Relaxed structures: MgPt2Ga

One point defect at a time was put into MgPt2Ga: Mg vacancy; Ga vacancy. The perfect cell has 32 atoms. Its lattice was held, and the atoms relaxed.

MgPt2Ga (I4/mmm), relaxed in r2SCAN+SOC:
{"group": "I4/mmm", "cell": {"a": 4.049, "c": 7.269}, "sites": [["Ga", "2b", 0, 0, 0.5], ["Mg", "2a", 0, 0, 0], ["Pt", "4d", 0, 0.5, 0.25]]}

A neutral Mg vacancy in MgPt2Ga (I4/mmm), 32-atom cell, relaxed in r2SCAN:
{"group": "I4/mmm", "cell": {"a": 8.112, "c": 14.522}, "sites": [["Ga", "4d", 0, 0.5, 0.25], ["Ga", "4e", 0, 0, 0.2479], ["Ga", "8h", 0.2375, 0.2375, 0], ["Mg", "2b", 0, 0, 0.5], ["Mg", "4c", 0, 0.5, 0], ["Mg", "8f", 0.25, 0.25, 0.25], ["Pt", "16n", 0, 0.2484, 0.1246], ["Pt", "16n", 0, 0.2493, 0.3758]]}

A neutral Mg vacancy in MgPt2Ga (I4/mmm), 32-atom cell, relaxed in PBEsol:
{"group": "I4/mmm", "cell": {"a": 8.073, "c": 14.525}, "sites": [["Ga", "4d", 0, 0.5, 0.25], ["Ga", "4e", 0, 0, 0.2485], ["Ga", "8h", 0.2376, 0.2376, 0], ["Mg", "2b", 0, 0, 0.5], ["Mg", "4c", 0, 0.5, 0], ["Mg", "8f", 0.25, 0.25, 0.25], ["Pt", "16n", 0, 0.248, 0.1245], ["Pt", "16n", 0, 0.2495, 0.3758]]}

A neutral Ga vacancy in MgPt2Ga (I4/mmm), 32-atom cell, relaxed in r2SCAN:
{"group": "I4/mmm", "cell": {"a": 8.112, "c": 14.522}, "sites": [["Ga", "2b", 0, 0, 0.5], ["Ga", "4c", 0, 0.5, 0], ["Ga", "8f", 0.25, 0.25, 0.25], ["Mg", "4d", 0, 0.5, 0.25], ["Mg", "4e", 0, 0, 0.2567], ["Mg", "8h", 0.2292, 0.2292, 0], ["Pt", "16n", 0, 0.2493, 0.1336], ["Pt", "16n", 0, 0.2513, 0.3814]]}

A neutral Ga vacancy in MgPt2Ga (I4/mmm), 32-atom cell, relaxed in PBEsol:
{"group": "I4/mmm", "cell": {"a": 8.073, "c": 14.525}, "sites": [["Ga", "2b", 0, 0, 0.5], ["Ga", "4c", 0, 0.5, 0], ["Ga", "8f", 0.25, 0.25, 0.25], ["Mg", "4d", 0, 0.5, 0.25], ["Mg", "4e", 0, 0, 0.2568], ["Mg", "8h", 0.229, 0.229, 0], ["Pt", "16n", 0, 0.2491, 0.1335], ["Pt", "16n", 0, 0.2514, 0.3814]]}

A neutral Ga vacancy in MgPt2Ga (I4/mmm), 32-atom cell, relaxed in r2SCAN+SOC:
{"group": "I4/mmm", "cell": {"a": 8.098, "c": 14.539}, "sites": [["Ga", "2b", 0, 0, 0.5], ["Ga", "4c", 0, 0.5, 0], ["Ga", "8f", 0.25, 0.25, 0.25], ["Mg", "4d", 0, 0.5, 0.25], ["Mg", "4e", 0, 0, 0.2568], ["Mg", "8h", 0.2291, 0.2291, 0], ["Pt", "16n", 0, 0.2492, 0.1337], ["Pt", "16n", 0, 0.2514, 0.3815]]}
